ZrNb3CN3 (P3m1)

The starting structure is that of NbN (P6_3/mmc), with 1/4 of the N replaced by C and 1/4 of the Nb replaced by Zr in one ordered arrangement.

Method
The geometry is from r2SCAN (our DFT code, 500 eV cutoff) under symmetry constraints. Values from PBEsol (our DFT code) and the machine-learned potential PET-OMat-S follow a separate relaxation.

Computing times, on virtual CPUs of a shared AMD EPYC server
Method | k-points | One run
r2SCAN (our DFT code) | 14×14×4 | 50 s on 1 CPU
r2SCAN (VASP) | 14×14×4 | not given
PBEsol (our DFT code) | 14×14×4 | 41 s on 1 CPU
r2SCAN+SOC (our DFT code) | 14×14×4 | 1.9 min on 1 CPU
MS-B86bl (VASP) | 14×14×4 | not given
HSE06 (our DFT code) | 13×13×4 | 45 s on 8 CPUs
PET-OMat-S | n/a | under 1 s on 1 CPU
One run is the wall time to compute the 8-atom cell from scratch, at fixed geometry with those k-points, plus any analysis of its bands, orbitals and charges, which differs between methods.

The formation energy's elemental references include diamond-cubic C. The density of states is a broadened average over interpolated bands, and can be 20% or more from the value at the Fermi level itself.

Structure
Trigonal, P3m1 (No. 156), with a = 3.052 Å, c = 11.011 Å
C 1a (0, 0, 0.9993)
N 1a (0, 0, 0.7479), 1a (0, 0, 0.2471), 1a (0, 0, 0.5055)
Zr 1b (1/3, 2/3, 0.3732)
Nb 1c (2/3, 1/3, 0.6260), 1b (1/3, 2/3, 0.8788), 1c (2/3, 1/3, 0.1222)

Properties
Property | r2SCAN | PBEsol | PET-OMat-S
Formation energy (eV/atom) | −1.274 | −1.269 | −1.097
Volume per atom (Å³) | 11.10 | 10.87 | 11.29
Bulk modulus (GPa) | n/a | 312 | 284
Density of states at E_F (states/eV per atom) | 0.41 | 0.42 | n/a
Shear modulus (GPa) | n/a | 166 | 145
Debye temperature from elasticity (K) | n/a | 677 | 638
Highest phonon at Γ (cm⁻¹) | n/a | 702 | 674

It has no band gap in r2SCAN, and the states at the Fermi level are mainly Nb d and Zr d. It has none in HSE06 either.

Stability
At 0 K, PBEsol finds no imaginary vibration at the zone centre.